Sn2ZrSe3Te3 (P3m1)

This crystal was derived from Hf2VSe3Te3 (P3m1; itself made from HfSe2 by substitution) by replacing Hf by Sn, then replacing V by Zr.

How was it computed?
We optimised the atoms and lattice with plane-wave PBE+D3(BJ) in GPAW, keeping the symmetry. We then ran r2SCAN+rVV10 (VASP) on the result. For comparison we relaxed it with optB88-vdW (VASP).

Computing times, on virtual CPUs of a shared server
Method | k-points | One run
PBE+D3(BJ) (GPAW) | 10×10×2 | 3.3 min on 2 CPUs
optB88-vdW (VASP) | 10×10×2 | not given
r2SCAN+rVV10 (VASP) | 10×10×2 | not given
HSE06 (VASP) | 6×6×1 | not given
One run is the wall time to compute the 9-atom cell from scratch, at fixed geometry with those k-points, plus any analysis of its bands, orbitals and charges, which differs between methods.

The density of states is a broadened average over interpolated bands, and can be 20% or more from the value at the Fermi level itself.

Where are the atoms?
The crystal is trigonal (P3m1). Its primitive cell in fractional coordinates:
a, b, c = 3.895, 3.895, 18.785 Å; α, β, γ = 90°, 90°, 120°
Zr 0 0 0.6758
Se 0.3333 0.6667 0.4273
Se 0.6667 0.3333 0.9039
Se 0.3333 0.6667 0.754
Te 0.6667 0.3333 0.2429
Te 0.3333 0.6667 0.0883
Te 0.6667 0.3333 0.577
Sn 0 0 0.9877
Sn 0 0 0.3431

What does the calculation predict?
Property | Method and value
Formation energy (eV/atom) | PBE+D3(BJ) gives −0.509, optB88-vdW gives −0.504
Volume per atom (Å³) | PBE+D3(BJ) gives 27.43, optB88-vdW gives 29.52
Density of states at E_F (states/eV per atom) | PBE+D3(BJ) gives 0.32, r2SCAN+rVV10 gives 0.25, optB88-vdW gives 0.31

It has no band gap in PBE+D3(BJ), and the states at the Fermi level are mainly Te p and Se p.